Relaxed structures: BaZrAl8

In BaZrAl8, every Ba atom was replaced by Ca, Sr or La. Each began in the structure of BaZrAl8, and the atoms and the lattice relaxed within its symmetry.

CaZrAl8 (C2/m), relaxed in PBEsol (VASP):
{"group": "C2/m", "cell": {"a": 13.011, "b": 4.555, "c": 6.701, "beta": 107.35}, "sites": [["Al", "4i", 0.0932, 0.5, 0.8364], ["Al", "4i", 0.1207, 0.5, 0.2708], ["Al", "4i", 0.2011, 0, 0.8913], ["Al", "4i", 0.2378, 0, 0.3309], ["Ca", "2c", 0, 0, 0.5], ["Zr", "2a", 0, 0, 0]]}

SrZrAl8 (C2/m), relaxed in PBEsol (VASP):
{"group": "C2/m", "cell": {"a": 12.768, "b": 4.543, "c": 7.28, "beta": 109.62}, "sites": [["Al", "4i", 0.0881, 0.5, 0.8537], ["Al", "4i", 0.1334, 0.5, 0.2684], ["Al", "4i", 0.2, 0, 0.8971], ["Al", "4i", 0.2464, 0.5, 0.6777], ["Sr", "2c", 0, 0, 0.5], ["Zr", "2a", 0, 0, 0]]}

LaZrAl8 (C2/m), unstable to distortion according to a learned potential, relaxed in PBEsol (VASP):
{"group": "C2/m", "cell": {"a": 12.194, "b": 4.444, "c": 7.594, "beta": 109.65}, "sites": [["Al", "4i", 0.0892, 0.5, 0.8402], ["Al", "4i", 0.1305, 0.5, 0.2831], ["Al", "4i", 0.2097, 0, 0.8845], ["Al", "4i", 0.2431, 0.5, 0.6598], ["La", "2c", 0, 0, 0.5], ["Zr", "2a", 0, 0, 0]]}

CaZrAl8 (C2/m), held on the lattice of BaZrAl8, relaxed in r2SCAN (VASP):
{"group": "C2/m", "cell": {"a": 11.884, "b": 4.583, "c": 8.118, "beta": 110.4}, "sites": [["Al", "4i", 0.0806, 0.5, 0.8373], ["Al", "4i", 0.1472, 0.5, 0.317], ["Al", "4i", 0.215, 0, 0.8873], ["Al", "4i", 0.241, 0.5, 0.6839], ["Ca", "2c", 0, 0, 0.5], ["Zr", "2a", 0, 0, 0]]}

CaZrAl8 (C2/m), held on the lattice of BaZrAl8, relaxed in PBEsol (VASP):
{"group": "C2/m", "cell": {"a": 11.983, "b": 4.567, "c": 7.933, "beta": 109.98}, "sites": [["Al", "4i", 0.0848, 0.5, 0.8415], ["Al", "4i", 0.1402, 0.5, 0.3006], ["Al", "4i", 0.2103, 0, 0.8845], ["Al", "4i", 0.2409, 0.5, 0.6712], ["Ca", "2c", 0, 0, 0.5], ["Zr", "2a", 0, 0, 0]]}
